Relaxed structures: SnGeO2

Biaxial strain was applied to SnGeO2 in the (001) plane. Positive strain is tensile. The atoms and the rest of the lattice relaxed, so that the only stress is the imposed one.

SnGeO2 (P4/nmm), relaxed in r2SCAN+rVV10 (VASP):
{"group": "P4/nmm", "origin": 2, "cell": {"a": 3.681, "c": 9.067}, "sites": [["Ge", "2c", 0.25, 0.25, 0.892], ["O", "2a", 0.25, 0.75, 0], ["O", "2b", 0.25, 0.75, 0.5], ["Sn", "2c", 0.25, 0.25, 0.3685]]}

SnGeO2 (P4/nmm), -3% biaxial strain in the (001) plane, relaxed in r2SCAN+rVV10 (VASP):
{"group": "P4/nmm", "origin": 2, "cell": {"a": 3.571, "c": 9.221}, "sites": [["Ge", "2c", 0.25, 0.25, 0.8897], ["O", "2a", 0.25, 0.75, 0], ["O", "2b", 0.25, 0.75, 0.5], ["Sn", "2c", 0.25, 0.25, 0.3671]]}

SnGeO2 (P4/nmm), -3% biaxial strain in the (001) plane, relaxed in rev-vdW-DF2 (VASP):
{"group": "P4/nmm", "origin": 2, "cell": {"a": 3.618, "c": 9.402}, "sites": [["Ge", "2c", 0.25, 0.25, 0.8908], ["O", "2a", 0.25, 0.75, 0], ["O", "2b", 0.25, 0.75, 0.5], ["Sn", "2c", 0.25, 0.25, 0.3687]]}

SnGeO2 (P4/nmm), -3% biaxial strain in the (001) plane, relaxed in LDA (CP2K):
{"group": "P4/nmm", "origin": 2, "cell": {"a": 3.55, "c": 9.053}, "sites": [["Ge", "2c", 0.25, 0.25, 0.8885], ["O", "2a", 0.25, 0.75, 0], ["O", "2b", 0.25, 0.75, 0.5], ["Sn", "2c", 0.25, 0.25, 0.3659]]}

SnGeO2 (P4/nmm), -1.5% biaxial strain in the (001) plane, relaxed in r2SCAN+rVV10 (VASP):
{"group": "P4/nmm", "origin": 2, "cell": {"a": 3.626, "c": 9.144}, "sites": [["Ge", "2c", 0.25, 0.25, 0.8907], ["O", "2a", 0.25, 0.75, 0], ["O", "2b", 0.25, 0.75, 0.5], ["Sn", "2c", 0.25, 0.25, 0.3677]]}

SnGeO2 (P4/nmm), -1.5% biaxial strain in the (001) plane, relaxed in LDA (CP2K):
{"group": "P4/nmm", "origin": 2, "cell": {"a": 3.604, "c": 8.976}, "sites": [["Ge", "2c", 0.25, 0.25, 0.8895], ["O", "2a", 0.25, 0.75, 0], ["O", "2b", 0.25, 0.75, 0.5], ["Sn", "2c", 0.25, 0.25, 0.3664]]}

SnGeO2 (P4/nmm), +1.5% biaxial strain in the (001) plane, relaxed in r2SCAN+rVV10 (VASP):
{"group": "P4/nmm", "origin": 2, "cell": {"a": 3.737, "c": 8.997}, "sites": [["Ge", "2c", 0.25, 0.25, 0.8932], ["O", "2a", 0.25, 0.75, 0], ["O", "2b", 0.25, 0.75, 0.5], ["Sn", "2c", 0.25, 0.25, 0.3693]]}

SnGeO2 (P4/nmm), +1.5% biaxial strain in the (001) plane, relaxed in LDA (CP2K):
{"group": "P4/nmm", "origin": 2, "cell": {"a": 3.714, "c": 8.832}, "sites": [["Ge", "2c", 0.25, 0.25, 0.8919], ["O", "2a", 0.25, 0.75, 0], ["O", "2b", 0.25, 0.75, 0.5], ["Sn", "2c", 0.25, 0.25, 0.3677]]}

SnGeO2 (P4/nmm), +3% biaxial strain in the (001) plane, relaxed in r2SCAN+rVV10 (VASP):
{"group": "P4/nmm", "origin": 2, "cell": {"a": 3.792, "c": 8.927}, "sites": [["Ge", "2c", 0.25, 0.25, 0.8946], ["O", "2a", 0.25, 0.75, 0], ["O", "2b", 0.25, 0.75, 0.5], ["Sn", "2c", 0.25, 0.25, 0.3702]]}

SnGeO2 (P4/nmm), +3% biaxial strain in the (001) plane, relaxed in LDA (CP2K):
{"group": "P4/nmm", "origin": 2, "cell": {"a": 3.769, "c": 8.758}, "sites": [["Ge", "2c", 0.25, 0.25, 0.8932], ["O", "2a", 0.25, 0.75, 0], ["O", "2b", 0.25, 0.75, 0.5], ["Sn", "2c", 0.25, 0.25, 0.3683]]}

SnGeO2 (P4/nmm), +3% biaxial strain in the (001) plane, other dimensions held, relaxed in r2SCAN+rVV10 (VASP):
{"group": "P4/nmm", "origin": 2, "cell": {"a": 3.792, "c": 9.066}, "sites": [["Ge", "2c", 0.25, 0.25, 0.8959], ["O", "2a", 0.25, 0.75, 0], ["O", "2b", 0.25, 0.75, 0.5], ["Sn", "2c", 0.25, 0.25, 0.3719]]}

SnGeO2 (P4/nmm), +3% biaxial strain in the (001) plane, other dimensions held, relaxed in rev-vdW-DF2 (VASP):
{"group": "P4/nmm", "origin": 2, "cell": {"a": 3.842, "c": 9.223}, "sites": [["Ge", "2c", 0.25, 0.25, 0.8969], ["O", "2a", 0.25, 0.75, 0], ["O", "2b", 0.25, 0.75, 0.5], ["Sn", "2c", 0.25, 0.25, 0.3731]]}

SnGeO2 (P4/nmm), +3% biaxial strain in the (001) plane, other dimensions held, relaxed in LDA (CP2K):
{"group": "P4/nmm", "origin": 2, "cell": {"a": 3.769, "c": 8.904}, "sites": [["Ge", "2c", 0.25, 0.25, 0.8946], ["O", "2a", 0.25, 0.75, 0], ["O", "2b", 0.25, 0.75, 0.5], ["Sn", "2c", 0.25, 0.25, 0.3701]]}
